Crystal record: Ga3Al3NAs5 (Pmm2)

The starting structure is that of AlAs (F-43m), with 1/6 of the As replaced by N and 1/2 of the Al replaced by Ga in one ordered arrangement.

How was it computed?
PBE: plane-wave DFT (VASP), gave the structure
HSE06@PBE: hybrid DFT (GPAW), at the PBE geometry
MACE-MPA-0: machine-learned potential, relaxed for itself
LDA: plane-wave DFT (GPAW), at the PBE geometry

Computing times, on virtual CPUs of a shared server
Method | k-points | One run
PBE (VASP) | 6×6×2 | not given
LDA (GPAW) | 6×6×2 | 9 min on 2 CPUs
HSE06@PBE (GPAW) | 4×4×1 | 2.4 min on 4 CPUs
MACE-MPA-0 | n/a | under 1 s on 1 CPU
One run is the wall time to compute the 12-atom cell from scratch, at fixed geometry with those k-points, plus any analysis of its bands, orbitals and charges, which differs between methods.

The HSE06@PBE k-mesh misses a band edge, which was reached by a step of 0.28 eV along the PBE bands.

Where are the atoms?
The crystal is orthorhombic (Pmm2). Its primitive cell in POSCAR format:
Ga3Al3NAs5
1.0
-3.9327 0 0
0 -3.9327 0
0 0 16.5247
N Al Ga As
1 3 3 5
Direct
0.5 0 0.0834
0 0 0.316
0.5 0.5 0.4942
0.5 0.5 0.8507
0 0 0.0274
0.5 0.5 0.1393
0 0 0.6724
0 0.5 0.228
0.5 0 0.4052
0 0.5 0.583
0.5 0 0.7618
0 0.5 0.9387

Al has 4 As at 2.45 to 2.46 Å.

What is known of its stability?
At 0 K, MACE-MPA-0 finds no imaginary vibration in a supercell of 48 atoms.

What does the calculation predict?
Property | Method and value
Band gap (eV) | PBE gives 0.50, HSE06@PBE gives 1.11, LDA gives 0.41
Formation energy (eV/atom) | PBE gives −0.287, MACE-MPA-0 gives −0.313
Volume per atom (Å³) | PBE gives 21.30, MACE-MPA-0 gives 21.32
Bulk modulus (GPa) | MACE-MPA-0 gives 73
Harmonic-mean hole mass (m_e) | PBE gives 0.14

In PBE the gap is nearly direct; the valence edge is mainly As p.